Computed properties of KMgBiCl6 (P312)

KMgBiCl6 was derived from KMgSbCl6 (P312) by replacing Sb by Bi.

How was it computed?
We optimised the atoms and lattice with plane-wave r2SCAN in our DFT code, keeping the symmetry. We then ran the hybrid HSE06 (VASP) on the result. For comparison we relaxed it with PBEsol (our DFT code).

Computing times, on virtual CPUs of a shared AMD EPYC server
Method | k-points | One run
r2SCAN (our DFT code) | 4×4×4 | 32 s on 1 CPU
PBEsol (our DFT code) | 4×4×4 | 24 s on 1 CPU
r2SCAN+D3(BJ)-ATM (our DFT code) | 4×4×4 | 24 s on 1 CPU
LMBJ (VASP) | 4×4×4 | not given
B3PW91 (VASP) | 3×3×2 | not given
HSE06 (VASP) | 3×3×2 | not given
HSE06+BSE (VASP) | 4×4×4 | not given
One run is the wall time to compute the 9-atom cell from scratch, at fixed geometry with those k-points, plus any analysis of its bands, orbitals and charges, which differs between methods. The time of a method with +BSE in its name includes its semilocal bands and screening, but not the run whose gap it borrows.

Spin-orbit coupling is left out of the properties listed below, though the crystal holds Bi.

Where are the atoms?
The crystal is trigonal (P312). Its primitive cell in extended XYZ format, in Å:
9
Lattice="6.8123 0 0 -3.4062 5.8996 0 0 0 6.7783" pbc="T T T"
Mg 0 3.933 3.389
Cl -1.134 2.234 1.912
Cl 2.039 3.801 1.912
Cl -0.905 5.765 1.912
Cl 0.905 5.765 4.866
Cl 1.134 2.234 4.866
Cl -2.039 3.801 4.866
K 0 0 0
Bi 3.406 1.967 3.389

K has 6 Cl at 3.15 Å; Mg has 6 Cl at 2.52 Å; Bi has 6 Cl at 2.72 Å.

What does the calculation predict?
Band gap (eV): r2SCAN gives 4.38, HSE06 gives 4.94, PBEsol gives 3.90
Formation energy (eV/atom): r2SCAN gives −1.762, PBEsol gives −1.582
Volume per atom (Å³): r2SCAN gives 30.27, PBEsol gives 29.95
Mean static permittivity: r2SCAN gives 7.6, PBEsol gives 7.7
Bulk modulus (GPa): PBEsol gives 15
Harmonic-mean electron mass (m_e): r2SCAN gives 1.355, PBEsol gives 1.197

In r2SCAN the gap is indirect; the valence edge is mainly Cl p; the conduction edge is mainly Bi p and Cl p. Excitons were added by the Bethe-Salpeter equation (HSE06+BSE, in VASP), on PBEsol bands moved rigidly to the gap of HSE06. In tests, such excitons' binding energies lay up to 35% above those of published calculations. The ions are held still. In a polar crystal their screening weakens the real binding, at times severalfold if it is well under 1 eV. The equation's k-mesh and limited bands can put its refractive index 5% off, or 10% near the absorption edge. HSE06's gap is often 1 to 3 eV too narrow in a wide-gap crystal, and about 1 eV in a thin film, which puts the excitons too low by as much, and an index up to 15% too high. In HSE06+BSE, the lowest direct exciton's binding energy is 1.24 eV, the lowest bright exciton's energy is 3.81 eV and the mean refractive index at 589 nm is 2.00. The binding energy counts from the smallest direct gap, and that exciton is bright.

What is known of its stability?
At 0 K, r2SCAN finds no imaginary vibration at the zone centre.